Relaxed structures: NbSnS4

In NbSnS4, one S atom in 16 (next to 3 Nb) was replaced by Br or Te. All runs used one cell of 24 atoms, in which the atoms and the lattice relaxed.

Br substituting for S (next to 3 Nb) in NbSnS4 (P-3m1), 1 in 16, relaxed in PBE+D3(BJ) (VASP):
{"group": "P3m1", "cell": {"a": 7.094, "c": 11.562}, "sites": [["Br", "1a", 0, 0, 0.1233], ["Nb", "1c", "2/3", "1/3", 0.9873], ["Nb", "3d", 0.1943, 0.3885, 0.9977], ["S", "1a", 0, 0, 0.6342], ["S", "1b", "1/3", "2/3", 0.3704], ["S", "1b", "1/3", "2/3", 0.8502], ["S", "3d", 0.3297, 0.1649, 0.8808], ["S", "3d", 0.3327, 0.1663, 0.3702], ["S", "3d", 0.5011, 0.0023, 0.6328], ["S", "3d", 0.5028, 0.0056, 0.1276], ["Sn", "1c", "2/3", "1/3", 0.5004], ["Sn", "3d", 0.1666, 0.3333, 0.5023]]}

Te substituting for S (next to 3 Nb) in NbSnS4 (P-3m1), 1 in 16, relaxed in PBE+D3(BJ) (VASP):
{"group": "P3m1", "cell": {"a": 7.043, "c": 11.674}, "sites": [["Nb", "1c", "2/3", "1/3", 0.991], ["Nb", "3d", 0.173, 0.346, 0.9923], ["S", "1a", 0, 0, 0.6333], ["S", "1b", "1/3", "2/3", 0.3709], ["S", "1b", "1/3", "2/3", 0.8634], ["S", "3d", 0.0039, 0.502, 0.6359], ["S", "3d", 0.3313, 0.1656, 0.8692], ["S", "3d", 0.3393, 0.1697, 0.3736], ["S", "3d", 0.5013, 0.0026, 0.1193], ["Sn", "1c", "2/3", "1/3", 0.5098], ["Sn", "3d", 0.1669, 0.3338, 0.5028], ["Te", "1a", 0, 0, 0.1524]]}
